Relaxed structures: C2H12Ga2N2

Hydrostatic pressure was applied to C2H12Ga2N2. The atoms and the lattice relaxed at each pressure.

C2H12Ga2N2 (P21/c), relaxed in HSE06+D3 (VASP):
{"group": "P2_1/c", "cell": {"a": 4.987, "b": 7.212, "c": 10.782, "beta": 116.27}, "sites": [["C", "4e", 0.4669, 0.7361, 0.9581], ["Ga", "4e", 0.214, 0.5428, 0.8252], ["H", "4e", 0.0841, 0.5003, 0.1618], ["H", "4e", 0.1648, 0.5625, 0.6716], ["H", "4e", 0.3229, 0.2463, 0.049], ["H", "4e", 0.3488, 0.6314, 0.4296], ["H", "4e", 0.349, 0.6742, 0.1147], ["H", "4e", 0.3551, 0.1978, 0.8331], ["N", "4e", 0.4593, 0.1927, 0.3956]]}

C2H12Ga2N2 (P21/c), relaxed in r2SCAN+D4 (our DFT code):
{"group": "P2_1/c", "cell": {"a": 4.947, "b": 7.124, "c": 10.747, "beta": 116.38}, "sites": [["C", "4e", 0.4678, 0.739, 0.957], ["Ga", "4e", 0.2122, 0.5431, 0.8241], ["H", "4e", 0.0856, 0.5001, 0.1615], ["H", "4e", 0.1603, 0.5614, 0.6701], ["H", "4e", 0.3186, 0.2434, 0.0485], ["H", "4e", 0.3454, 0.6757, 0.1133], ["H", "4e", 0.3498, 0.6264, 0.429], ["H", "4e", 0.3565, 0.194, 0.8328], ["N", "4e", 0.4595, 0.1943, 0.3956]]}

C2H12Ga2N2 (P21/c), at 0.5 GPa, relaxed in HSE06+D3 (VASP):
{"group": "P2_1/c", "cell": {"a": 4.927, "b": 7.113, "c": 10.538, "beta": 116.01}, "sites": [["C", "4e", 0.4667, 0.7389, 0.9562], ["Ga", "4e", 0.2101, 0.542, 0.8226], ["H", "4e", 0.0888, 0.5002, 0.1613], ["H", "4e", 0.1543, 0.5599, 0.6647], ["H", "4e", 0.3216, 0.2436, 0.0522], ["H", "4e", 0.347, 0.627, 0.4272], ["H", "4e", 0.3492, 0.6769, 0.1171], ["H", "4e", 0.3527, 0.1925, 0.8309], ["N", "4e", 0.4575, 0.1958, 0.3942]]}

C2H12Ga2N2 (P21/c), at 0.5 GPa, relaxed in rVV10 (our DFT code):
{"group": "P2_1/c", "cell": {"a": 4.899, "b": 7.087, "c": 10.484, "beta": 115.52}, "sites": [["C", "4e", 0.4629, 0.7449, 0.9553], ["Ga", "4e", 0.2045, 0.5447, 0.8203], ["H", "4e", 0.0964, 0.5005, 0.1615], ["H", "4e", 0.1474, 0.5586, 0.6601], ["H", "4e", 0.3237, 0.2348, 0.0535], ["H", "4e", 0.3398, 0.6205, 0.4286], ["H", "4e", 0.3437, 0.6751, 0.1181], ["H", "4e", 0.3577, 0.1896, 0.8286], ["N", "4e", 0.46, 0.1971, 0.3932]]}

C2H12Ga2N2 (P21/c), at 0.5 GPa, relaxed in r2SCAN+D3(BJ) (our DFT code):
{"group": "P2_1/c", "cell": {"a": 4.898, "b": 7.032, "c": 10.454, "beta": 115.91}, "sites": [["C", "4e", 0.4668, 0.7419, 0.955], ["Ga", "4e", 0.2086, 0.5424, 0.8214], ["H", "4e", 0.0879, 0.5005, 0.1598], ["H", "4e", 0.1489, 0.5588, 0.6623], ["H", "4e", 0.3192, 0.2399, 0.0523], ["H", "4e", 0.346, 0.6774, 0.1166], ["H", "4e", 0.347, 0.6223, 0.427], ["H", "4e", 0.3552, 0.1894, 0.8299], ["N", "4e", 0.4581, 0.197, 0.3936]]}

C2H12Ga2N2 (P21/c), at 0.5 GPa, relaxed in r2SCAN+D4 (our DFT code):
{"group": "P2_1/c", "cell": {"a": 4.9, "b": 7.043, "c": 10.486, "beta": 115.99}, "sites": [["C", "4e", 0.4678, 0.7413, 0.955], ["Ga", "4e", 0.2092, 0.5423, 0.8215], ["H", "4e", 0.0879, 0.5002, 0.1603], ["H", "4e", 0.1505, 0.5586, 0.663], ["H", "4e", 0.3177, 0.241, 0.0519], ["H", "4e", 0.3457, 0.678, 0.1158], ["H", "4e", 0.3488, 0.6228, 0.4267], ["H", "4e", 0.3548, 0.1896, 0.8305], ["N", "4e", 0.4581, 0.197, 0.3941]]}

C2H12Ga2N2 (P21/c), at 1 GPa, relaxed in HSE06+D3 (VASP):
{"group": "P2_1/c", "cell": {"a": 4.905, "b": 7.062, "c": 10.269, "beta": 115.83}, "sites": [["C", "4e", 0.4648, 0.7408, 0.9557], ["Ga", "4e", 0.206, 0.5427, 0.8198], ["H", "4e", 0.0907, 0.0003, 0.6606], ["H", "4e", 0.1429, 0.561, 0.657], ["H", "4e", 0.3244, 0.2401, 0.0544], ["H", "4e", 0.3437, 0.6245, 0.4276], ["H", "4e", 0.35, 0.1917, 0.8259], ["H", "4e", 0.3521, 0.6757, 0.1219], ["N", "4e", 0.4551, 0.1959, 0.3908]]}

C2H12Ga2N2 (P21/c), at 1 GPa, relaxed in rVV10 (our DFT code):
{"group": "P2_1/c", "cell": {"a": 4.885, "b": 7.064, "c": 10.198, "beta": 115.23}, "sites": [["C", "4e", 0.4626, 0.7457, 0.9547], ["Ga", "4e", 0.2009, 0.5454, 0.8173], ["H", "4e", 0.097, 0.0006, 0.6605], ["H", "4e", 0.1372, 0.5595, 0.6521], ["H", "4e", 0.3251, 0.2338, 0.0561], ["H", "4e", 0.34, 0.6191, 0.429], ["H", "4e", 0.3475, 0.6734, 0.1229], ["H", "4e", 0.3544, 0.19, 0.8235], ["N", "4e", 0.4569, 0.1965, 0.3898]]}

C2H12Ga2N2 (P21/c), at 1 GPa, relaxed in r2SCAN+D3(BJ) (our DFT code):
{"group": "P2_1/c", "cell": {"a": 4.879, "b": 6.999, "c": 10.15, "beta": 115.54}, "sites": [["C", "4e", 0.4652, 0.7432, 0.9545], ["Ga", "4e", 0.2042, 0.5433, 0.8185], ["H", "4e", 0.0895, 0.0003, 0.6586], ["H", "4e", 0.1378, 0.5604, 0.6542], ["H", "4e", 0.3227, 0.2372, 0.0554], ["H", "4e", 0.3446, 0.6206, 0.4278], ["H", "4e", 0.3509, 0.676, 0.1227], ["H", "4e", 0.3509, 0.1895, 0.8244], ["N", "4e", 0.4545, 0.1966, 0.3897]]}

C2H12Ga2N2 (P21/c), at 1 GPa, relaxed in r2SCAN+D4 (our DFT code):
{"group": "P2_1/c", "cell": {"a": 4.879, "b": 7.004, "c": 10.197, "beta": 115.65}, "sites": [["C", "4e", 0.4664, 0.7428, 0.9543], ["Ga", "4e", 0.2053, 0.5429, 0.8188], ["H", "4e", 0.0892, 0.0004, 0.6591], ["H", "4e", 0.1398, 0.5594, 0.6552], ["H", "4e", 0.3205, 0.2384, 0.0549], ["H", "4e", 0.3464, 0.6208, 0.4269], ["H", "4e", 0.3494, 0.6769, 0.121], ["H", "4e", 0.3517, 0.1891, 0.8256], ["N", "4e", 0.4552, 0.1969, 0.3906]]}

C2H12Ga2N2 (P21/c), at 1.5 GPa, relaxed in HSE06+D3 (VASP):
{"group": "P2_1/c", "cell": {"a": 4.874, "b": 7.004, "c": 10.087, "beta": 115.62}, "sites": [["C", "4e", 0.4641, 0.7427, 0.9551], ["Ga", "4e", 0.2033, 0.543, 0.8181], ["H", "4e", 0.0926, 0.0005, 0.6596], ["H", "4e", 0.1352, 0.5611, 0.6521], ["H", "4e", 0.3249, 0.2373, 0.0561], ["H", "4e", 0.3417, 0.6218, 0.4274], ["H", "4e", 0.3485, 0.1898, 0.823], ["H", "4e", 0.3529, 0.6757, 0.1246], ["N", "4e", 0.4537, 0.1969, 0.3888]]}

C2H12Ga2N2 (P21/c), at 1.5 GPa, relaxed in rVV10 (our DFT code):
{"group": "P2_1/c", "cell": {"a": 4.866, "b": 7.029, "c": 10.004, "beta": 115.0}, "sites": [["C", "4e", 0.4625, 0.7467, 0.954], ["Ga", "4e", 0.1985, 0.5457, 0.8153], ["H", "4e", 0.0975, 0.001, 0.6593], ["H", "4e", 0.1299, 0.5596, 0.6466], ["H", "4e", 0.3254, 0.2326, 0.0581], ["H", "4e", 0.3399, 0.6175, 0.4287], ["H", "4e", 0.3492, 0.673, 0.1259], ["H", "4e", 0.3526, 0.189, 0.8203], ["N", "4e", 0.4551, 0.1968, 0.3877]]}

C2H12Ga2N2 (P21/c), at 1.5 GPa, relaxed in r2SCAN+D3(BJ) (our DFT code):
{"group": "P2_1/c", "cell": {"a": 4.858, "b": 6.957, "c": 9.946, "beta": 115.24}, "sites": [["C", "4e", 0.4645, 0.7446, 0.9538], ["Ga", "4e", 0.2015, 0.5436, 0.8166], ["H", "4e", 0.0903, 0.0004, 0.6574], ["H", "4e", 0.1305, 0.5607, 0.6487], ["H", "4e", 0.3239, 0.2353, 0.0578], ["H", "4e", 0.3434, 0.6186, 0.4276], ["H", "4e", 0.3488, 0.1881, 0.8211], ["H", "4e", 0.3529, 0.6759, 0.1262], ["N", "4e", 0.4526, 0.1972, 0.3874]]}

C2H12Ga2N2 (P21/c), at 1.5 GPa, relaxed in r2SCAN+D4 (our DFT code):
{"group": "P2_1/c", "cell": {"a": 4.856, "b": 6.96, "c": 9.997, "beta": 115.36}, "sites": [["C", "4e", 0.4656, 0.7442, 0.9535], ["Ga", "4e", 0.2026, 0.5431, 0.8168], ["H", "4e", 0.0902, 0.0005, 0.6579], ["H", "4e", 0.1322, 0.5596, 0.6497], ["H", "4e", 0.3217, 0.2363, 0.0571], ["H", "4e", 0.3449, 0.6188, 0.4267], ["H", "4e", 0.3499, 0.1877, 0.8224], ["H", "4e", 0.3511, 0.6767, 0.1243], ["N", "4e", 0.4535, 0.1975, 0.3885]]}

C2H12Ga2N2 (P21/c), at 2 GPa, relaxed in HSE06+D3 (VASP):
{"group": "P2_1/c", "cell": {"a": 4.844, "b": 6.948, "c": 9.956, "beta": 115.44}, "sites": [["C", "4e", 0.4637, 0.7444, 0.9543], ["Ga", "4e", 0.2016, 0.5427, 0.8168], ["H", "4e", 0.0939, 0.0003, 0.6587], ["H", "4e", 0.1297, 0.5603, 0.6484], ["H", "4e", 0.3247, 0.2348, 0.0576], ["H", "4e", 0.3398, 0.6193, 0.4265], ["H", "4e", 0.3485, 0.1873, 0.8213], ["H", "4e", 0.3522, 0.6763, 0.126], ["N", "4e", 0.4535, 0.1983, 0.3878]]}

C2H12Ga2N2 (P21/c), at 2 GPa, relaxed in rVV10 (our DFT code):
{"group": "P2_1/c", "cell": {"a": 4.844, "b": 6.989, "c": 9.87, "beta": 114.86}, "sites": [["C", "4e", 0.4625, 0.7478, 0.9534], ["Ga", "4e", 0.197, 0.5458, 0.8138], ["H", "4e", 0.0979, 0.0013, 0.6584], ["H", "4e", 0.1245, 0.5593, 0.6427], ["H", "4e", 0.325, 0.2308, 0.0592], ["H", "4e", 0.339, 0.6158, 0.4283], ["H", "4e", 0.3492, 0.673, 0.1275], ["H", "4e", 0.3521, 0.1877, 0.8181], ["N", "4e", 0.4545, 0.1975, 0.3863]]}

C2H12Ga2N2 (P21/c), at 2 GPa, relaxed in r2SCAN+D4 (our DFT code):
{"group": "P2_1/c", "cell": {"a": 4.833, "b": 6.916, "c": 9.85, "beta": 115.12}, "sites": [["C", "4e", 0.4653, 0.7455, 0.9528], ["Ga", "4e", 0.2006, 0.5431, 0.8155], ["H", "4e", 0.091, 0.0005, 0.6567], ["H", "4e", 0.1263, 0.5595, 0.6457], ["H", "4e", 0.3219, 0.2348, 0.0589], ["H", "4e", 0.3441, 0.6168, 0.4262], ["H", "4e", 0.349, 0.1859, 0.8203], ["H", "4e", 0.3518, 0.6769, 0.1264], ["N", "4e", 0.4525, 0.1984, 0.387]]}
